Crystal record: HfCd2 (P63/mmc)

HfCd2 was modelled from TiCd2 (P63/mmc; itself made from TaZn2 by substitution) by replacing Ti by Hf.

How was it computed?
PBEsol: plane-wave DFT (VASP), gave the structure
SevenNet-l3i5: machine-learned potential, relaxed for itself

Computing times, on virtual CPUs of a shared server
Method | k-points | One run
PBEsol (VASP) | 7×7×4 | 2.1 min on 4 CPUs
SevenNet-l3i5 | n/a | under 1 s on 1 CPU
One run is the wall time to compute the 12-atom cell from scratch, at fixed geometry with those k-points, plus any analysis of its bands, orbitals and charges, which differs between methods.

The density of states is a broadened average over interpolated bands, and can be 20% or more from the value at the Fermi level itself.

Where are the atoms?
data_HfCd2
_symmetry_space_group_name_H-M 'P63/mmc'
_symmetry_Int_Tables_number 194
_cell_length_a 5.594
_cell_length_b 5.594
_cell_length_c 8.918
_cell_angle_alpha 90
_cell_angle_beta 90
_cell_angle_gamma 120
loop_
_atom_site_label
_atom_site_fract_x
_atom_site_fract_y
_atom_site_fract_z
Hf1 0.3333 0.6667 0.0661
Cd1 0 0 0
Cd2 0.345 0.1725 0.25

What does the calculation predict?
Property | Method and value
Formation energy (eV/atom) | PBEsol gives 0.067, SevenNet-l3i5 gives 0.066
Volume per atom (Å³) | PBEsol gives 20.14, SevenNet-l3i5 gives 21.53
Bulk modulus (GPa) | SevenNet-l3i5 gives 89
Density of states within 0.4 eV of E_F (states/eV per atom) | PBEsol gives 0.96

It has no band gap in PBEsol, and the states at the Fermi level are mainly Hf d.

What is known of its stability?
At 0 K, SevenNet-l3i5 finds a vibration that is very soft or unstable. In PBEsol it is unstable against its elements.